Relaxed structures: MgZn4Se4Te

Films of MgZn4Se4Te were cut with (010) or (100) faces. Each has the bulk's composition, and bare surfaces. Indices refer to the conventional cell of the ordered crystal (Imm2). On the tetragonal axes of the simpler crystal in which Mg and Zn aren't told apart, (010) is of the type {100} and (100) is of the type {100}. The in-plane lattice was held at the bulk's, and all atoms relaxed.

MgZn4Se4Te (Imm2), relaxed in HSE06:
{"group": "Imm2", "cell": {"a": 4.134, "b": 4.135, "c": 29.161}, "sites": [["Mg", "2b", 0, 0.5, 0.7967], ["Se", "2a", 0, 0, 0.0548], ["Se", "2a", 0, 0, 0.2446], ["Se", "2a", 0, 0, 0.6497], ["Se", "2a", 0, 0, 0.849], ["Te", "2a", 0, 0, 0.452], ["Zn", "2b", 0, 0.5, 0.0071], ["Zn", "2b", 0, 0.5, 0.1971], ["Zn", "2b", 0, 0.5, 0.3968], ["Zn", "2b", 0, 0.5, 0.6023]]}

The (010) surface of MgZn4Se4Te (Imm2), 8.2 Å film, relaxed in HSE06:
40
Lattice="4.1343 0 0 0 29.1615 0 0 0 19.1387" pbc="T T F"
Se 0 24.731 6.186
Se 0 1.68 6.267
Se 0 7.202 6.311
Te 0 13.201 6.253
Se 0 18.95 6.451
Zn 2.067 25.842 6.764
Zn 2.067 2.742 6.932
Mg 2.067 8.418 6.978
Zn 2.067 14.449 7.124
Zn 2.067 20.034 7.094
Zn 0 0.295 8.27
Zn 0 5.905 8.358
Zn 0 11.749 8.449
Mg 0 23.397 8.363
Te 2.067 27.831 8.44
Zn 0 17.641 8.508
Se 2.067 4.512 8.57
Se 2.067 10.334 8.635
Se 2.067 16.241 8.731
Se 2.067 21.881 8.651
Se 0 1.66 10.408
Se 0 7.301 10.488
Se 0 24.915 10.503
Zn 2.067 3.06 10.631
Se 0 19.093 10.569
Te 0 13.25 10.699
Zn 2.067 26.33 10.69
Mg 2.067 8.816 10.776
Zn 2.067 20.486 10.78
Zn 2.067 14.876 10.869
Zn 0 5.453 12.045
Zn 0 29.03 12.015
Zn 0 17.323 12.207
Mg 0 22.998 12.16
Zn 0 11.261 12.375
Se 2.067 4.369 12.688
Se 2.067 21.782 12.828
Se 2.067 16.261 12.872
Te 2.067 27.782 12.886
Se 2.067 10.15 12.953

The (010) surface of MgZn4Se4Te (Imm2), 8.2 Å film, relaxed in PBEsol:
40
Lattice="4.0905 0 0 0 28.8783 0 0 0 19.1387" pbc="T T F"
Se 0 24.536 6.191
Se 0 1.641 6.311
Se 0 7.062 6.309
Te 0 13.075 6.253
Se 0 18.779 6.456
Zn 2.045 25.615 6.832
Zn 2.045 2.681 7.01
Mg 2.045 8.281 7.045
Zn 2.045 14.296 7.151
Zn 2.045 19.833 7.151
Zn 0 0.31 8.324
Zn 0 5.83 8.366
Zn 0 11.654 8.435
Mg 0 23.204 8.365
Zn 0 17.48 8.493
Te 2.045 27.581 8.493
Se 2.045 4.458 8.604
Se 2.045 10.26 8.63
Se 2.045 16.097 8.712
Se 2.045 21.671 8.687
Se 0 1.658 10.426
Se 0 7.232 10.452
Se 0 18.898 10.534
Se 0 24.699 10.509
Zn 2.045 3.041 10.646
Te 0 13.142 10.646
Zn 2.045 26.093 10.703
Mg 2.045 8.765 10.773
Zn 2.045 14.749 10.815
Zn 2.045 20.269 10.773
Zn 0 5.394 11.988
Zn 0 28.735 11.988
Zn 0 17.12 12.129
Mg 0 22.72 12.094
Zn 0 11.176 12.307
Se 2.045 4.34 12.683
Se 2.045 16.08 12.827
Se 2.045 21.501 12.83
Se 2.045 10.097 12.948
Te 2.045 27.514 12.886

The (010) surface of MgZn4Se4Te (Imm2), 8.2 Å film, relaxed in r2SCAN:
40
Lattice="4.1145 0 0 0 29.0101 0 0 0 19.1387" pbc="T T F"
Se 0 24.623 6.2
Se 0 1.671 6.295
Se 0 7.131 6.317
Te 0 13.137 6.254
Se 0 18.853 6.451
Zn 2.057 25.714 6.797
Zn 2.057 2.715 6.972
Mg 2.057 8.359 6.98
Zn 2.057 14.368 7.136
Zn 2.057 19.917 7.115
Zn 0 0.306 8.298
Zn 0 5.868 8.37
Zn 0 11.699 8.448
Mg 0 23.283 8.371
Zn 0 17.555 8.501
Te 2.057 27.698 8.457
Se 2.057 4.485 8.588
Se 2.057 10.287 8.624
Se 2.057 16.164 8.716
Se 2.057 21.762 8.655
Se 0 1.659 10.422
Se 0 7.257 10.484
Se 0 24.792 10.514
Zn 2.057 3.05 10.637
Se 0 18.99 10.551
Te 0 13.193 10.682
Zn 2.057 26.204 10.691
Mg 2.057 8.778 10.767
Zn 2.057 14.811 10.84
Zn 2.057 20.373 10.768
Zn 0 5.412 12.024
Zn 0 28.874 12.003
Zn 0 17.22 12.167
Mg 0 22.864 12.159
Zn 0 11.209 12.342
Se 2.057 4.348 12.687
Se 2.057 16.176 12.843
Se 2.057 21.636 12.822
Se 2.057 10.118 12.939
Te 2.057 27.642 12.884

The (100) surface of MgZn4Se4Te (Imm2), 8.2 Å film, relaxed in HSE06:
40
Lattice="29.1615 0 0 0 4.1354 0 0 0 19.1362" pbc="T T F"
Se 10.103 0 6.031
Se 16.352 0 6.23
Se 4.147 0 6.355
Te 27.631 0 6.403
Se 21.799 0 6.476
Mg 8.896 2.068 6.718
Zn 15.203 2.068 6.734
Zn 3.106 2.068 7.063
Zn 20.711 2.068 7.099
Zn 26.416 2.068 7.318
Zn 11.482 0 8.021
Zn 5.594 0 8.32
Te 13.103 2.068 8.265
Zn 17.482 0 8.395
Se 7.005 2.068 8.404
Mg 23.154 0 8.634
Zn 29.116 0 8.572
Se 1.367 2.068 8.737
Se 18.865 2.068 8.66
Se 24.666 2.068 8.968
Se 10.085 0 10.168
Se 15.947 0 10.399
Se 4.284 0 10.477
Mg 8.573 2.068 10.502
Zn 14.535 2.068 10.564
Se 21.586 0 10.733
Zn 2.901 2.068 10.741
Zn 20.175 2.068 10.816
Te 27.684 0 10.871
Zn 26.063 2.068 11.115
Zn 11.835 0 11.819
Zn 6.13 0 12.038
Zn 17.687 0 12.074
Zn 0.622 0 12.402
Mg 23.477 0 12.418
Se 7.218 2.068 12.66
Te 13.05 2.068 12.733
Se 18.728 2.068 12.782
Se 1.771 2.068 12.906
Se 24.684 2.068 13.105

The (100) surface of MgZn4Se4Te (Imm2), 8.2 Å film, relaxed in PBEsol:
40
Lattice="28.8783 0 0 0 4.0922 0 0 0 19.1362" pbc="T T F"
Se 10.055 0 6.019
Se 16.222 0 6.256
Se 4.096 0 6.365
Te 27.352 0 6.44
Se 21.557 0 6.476
Mg 8.854 2.046 6.784
Zn 15.089 2.046 6.794
Zn 3.082 2.046 7.111
Zn 20.499 2.046 7.156
Zn 26.173 2.046 7.392
Zn 11.388 0 8.009
Zn 5.516 0 8.321
Te 12.985 2.046 8.275
Zn 17.296 0 8.423
Se 6.907 2.046 8.409
Mg 22.906 0 8.635
Zn 28.818 0 8.589
Se 1.335 2.046 8.746
Se 18.661 2.046 8.689
Se 24.431 2.046 9.019
Se 9.991 0 10.118
Se 4.222 0 10.447
Se 15.774 0 10.39
Mg 8.467 2.046 10.502
Zn 14.379 2.046 10.547
Se 21.346 0 10.727
Zn 2.857 2.046 10.713
Zn 19.956 2.046 10.815
Te 27.425 0 10.862
Zn 25.827 2.046 11.127
Zn 11.733 0 11.744
Zn 6.06 0 11.981
Zn 17.521 0 12.026
Zn 0.65 0 12.342
Mg 23.293 0 12.352
Se 7.117 2.046 12.66
Te 12.913 2.046 12.697
Se 18.535 2.046 12.772
Se 1.783 2.046 12.88
Se 24.494 2.046 13.117

The (100) surface of MgZn4Se4Te (Imm2), 8.2 Å film, relaxed in r2SCAN:
40
Lattice="29.0101 0 0 0 4.116 0 0 0 19.1362" pbc="T T F"
Se 10.067 0 6.033
Se 16.287 0 6.247
Se 4.115 0 6.363
Te 27.489 0 6.42
Se 21.666 0 6.487
Mg 8.853 2.058 6.72
Zn 15.151 2.058 6.765
Zn 3.093 2.058 7.086
Zn 20.597 2.058 7.126
Zn 26.293 2.058 7.347
Zn 11.426 0 8.022
Zn 5.553 0 8.322
Te 13.041 2.058 8.258
Zn 17.386 0 8.413
Se 6.956 2.058 8.398
Mg 23.027 0 8.64
Zn 28.956 0 8.588
Se 1.352 2.058 8.739
Se 18.758 2.058 8.674
Se 24.543 2.058 8.978
Se 10.038 0 10.158
Se 15.857 0 10.397
Se 4.253 0 10.462
Mg 8.522 2.058 10.496
Zn 14.451 2.058 10.548
Se 21.462 0 10.738
Zn 2.881 2.058 10.723
Zn 20.058 2.058 10.815
Te 27.546 0 10.878
Zn 25.931 2.058 11.114
Zn 11.788 0 11.789
Zn 6.092 0 12.011
Zn 17.598 0 12.05
Zn 0.646 0 12.372
Mg 23.358 0 12.416
Se 7.161 2.058 12.65
Te 12.984 2.058 12.716
Se 18.62 2.058 12.773
Se 1.781 2.058 12.889
Se 24.572 2.058 13.103
